MoW2Ge (Ama2)

This crystal was derived from MoCr2Ge (Ama2) by replacing Cr by W.

The geometry is from r2SCAN (VASP, 500 eV cutoff) under symmetry constraints. Values from PBEsol (GPAW) and the machine-learned potential PET-OMat-S follow a separate relaxation.

Computing times, on virtual CPUs of a shared Intel Xeon server
Method | k-points | One run
r2SCAN (VASP) | 8×8×8 | not given
r2SCAN (GPAW) | 8×8×8 | 3.5 min on 8 CPUs
PBEsol (GPAW) | 8×8×8 | 69 s on 8 CPUs
LAK (VASP) | 8×8×8 | not given
mBEEF (VASP) | 8×8×8 | not given
PET-OMat-S | n/a | under 1 s on 1 CPU
One run is the wall time to compute the 8-atom cell from scratch, at fixed geometry with those k-points, plus any analysis of its bands, orbitals and charges, which differs between methods.

The density of states is a broadened average over interpolated bands, and can be 20% or more from the value at the Fermi level itself.

The crystal is orthorhombic (Ama2). Its primitive cell in POSCAR format:
MoW2Ge
1.0
0 -4.9805 0
-3.4992 0 3.4998
-3.4992 0 -3.4998
W Ge Mo
4 2 2
Direct
0 0.6256 0.6256
0.5 0.6256 0.6256
0.25 0.3776 0.1296
0.75 0.1296 0.3776
0.25 0.1243 0.6307
0.75 0.6307 0.1243
0.25 0.8777 0.1292
0.75 0.1292 0.8777

Formation energy (eV/atom): r2SCAN gives 0.065, PBEsol gives −0.003, PET-OMat-S gives 0.059
Volume per atom (Å³): r2SCAN gives 15.25, PBEsol gives 15.02, PET-OMat-S gives 15.47
Bulk modulus (GPa): PET-OMat-S gives 255
Density of states at E_F (states/eV per atom): r2SCAN gives 0.46, PBEsol gives 0.47

It has no band gap in r2SCAN, and the states at the Fermi level are mainly W d and Mo d.

At 0 K, PET-OMat-S finds no imaginary vibration in a supercell of 64 atoms. In r2SCAN it is unstable against its elements.